Relaxed structures: Co2B

The amount of C in Co2B was varied, by putting it in place of one B atom in cells of 24 and 12 atoms. In each cell the atoms and the lattice relaxed.

C substituting for B in Co2B (I4/mcm), 12.5% C, spin-polarized, relaxed in PBE (VASP):
{"group": "I422", "cell": {"a": 6.973, "c": 8.554}, "sites": [["B", "2b", 0, 0, 0.5], ["B", "4c", 0, 0.5, 0], ["B", "4d", 0, 0.5, 0.25], ["B", "4e", 0, 0, 0.2671], ["C", "2a", 0, 0, 0], ["Co", "16k", 0.0792, 0.2442, 0.1248], ["Co", "16k", 0.0821, 0.253, 0.6242]]}

C substituting for B in Co2B (I4/mcm), 25% C, spin-polarized, relaxed in PBE (VASP):
{"group": "P422", "cell": {"a": 4.91, "c": 4.294}, "sites": [["B", "1a", 0, 0, 0], ["B", "1c", 0.5, 0.5, 0], ["B", "1d", 0.5, 0.5, 0.5], ["C", "1b", 0, 0, 0.5], ["Co", "8p", 0.1677, 0.3272, 0.2522]]}
